Ti4Ir2Co (R-3m)

The starting structure is a calculated one from the Alexandria database (agm006002642).

r2SCAN: meta-GGA DFT (our DFT code), gave the structure
HSE06: hybrid DFT (our DFT code), at the r2SCAN geometry
PBEsol: plane-wave DFT (our DFT code), relaxed for itself

Computing times, on virtual CPUs of a shared AMD EPYC server
Method | k-points | One run
r2SCAN (our DFT code) | 9×9×9 | 71 s on 2 CPUs
r2SCAN (VASP) | 9×9×9 | not given
PBEsol (our DFT code) | 9×9×9 | 64 s on 1 CPU
r2SCAN+rVV10 (our DFT code) | 9×9×9 | 54 s on 2 CPUs
HISS (our DFT code) | 9×9×9 | 62 s on 16 CPUs
HSE06 (our DFT code) | 9×9×9 | 66 s on 16 CPUs
PBEsol+DMFT (w2dynamics) | 10×10×10 | not given
One run is the wall time to compute the 7-atom cell from scratch, at fixed geometry with those k-points, plus any analysis of its bands, orbitals and charges, which differs between methods. DMFT's k-points and times are for primitive cells, which can have fewer atoms, and one run covers its bands and all the iterations of its loop.

r2SCAN tends to overstate a metal's moments. HSE06 tends to make a metal's bands too wide and its moments too large, so a GGA is often nearer to measurement. The density of states is a broadened average over interpolated bands, and can be 20% or more from the value at the Fermi level itself. Bulk Ti4Ir2Co was computed with parallel spins. At its relaxed geometry under PBEsol, one antiparallel start ends within 15 meV per magnetic atom, so the true order is left open. That test may not hold for r2SCAN, which finds much larger moments.

The crystal is trigonal (R-3m). Its primitive cell in JSON:
{"lattice_angstrom": [[2.152, 3.7274, 0.0], [4.304, 0.0, 0.0], [-2.152, -1.2425, -6.9428]], "species": ["Ti", "Ti", "Ti", "Ti", "Co", "Ir", "Ir"], "fractional": [[0.8726, 0.8726, 0.6177], [0.1274, 0.1274, 0.3823], [0.6216, 0.6216, 0.8649], [0.3784, 0.3784, 0.1351], [0.0, 0.0, 0.0], [0.7478, 0.7478, 0.2435], [0.2522, 0.2522, 0.7565]]}

At 0 K, PBEsol finds no imaginary vibration at the zone centre.

Property | r2SCAN | HSE06 | PBEsol
Formation energy (eV/atom) | −0.679 | n/a | −0.593
Spin moment per atom (μB) | 0.15 | 0.15 | 0.05
Volume per atom (Å³) | 15.91 | n/a | 15.44
Bulk modulus (GPa) | n/a | n/a | 187
Density of states at E_F (states/eV per atom) | 0.67 | 0.46 | 0.88
Shear modulus (GPa) | n/a | n/a | 58

It has no band gap in r2SCAN, and the states at the Fermi level are mainly Ti d. It has none in HISS or HSE06 either. Dynamical mean-field theory (PBEsol+DMFT in w2dynamics; U = 7.3 eV and J = 0.88 eV on Co d; U = 3.7 eV and J = 0.57 eV on Ti d) describes the paramagnet at 600 K. Such results depend on U and J. The paramagnet is a Fermi liquid. It has a mass enhancement of 1.4 and no large unscreened d moment.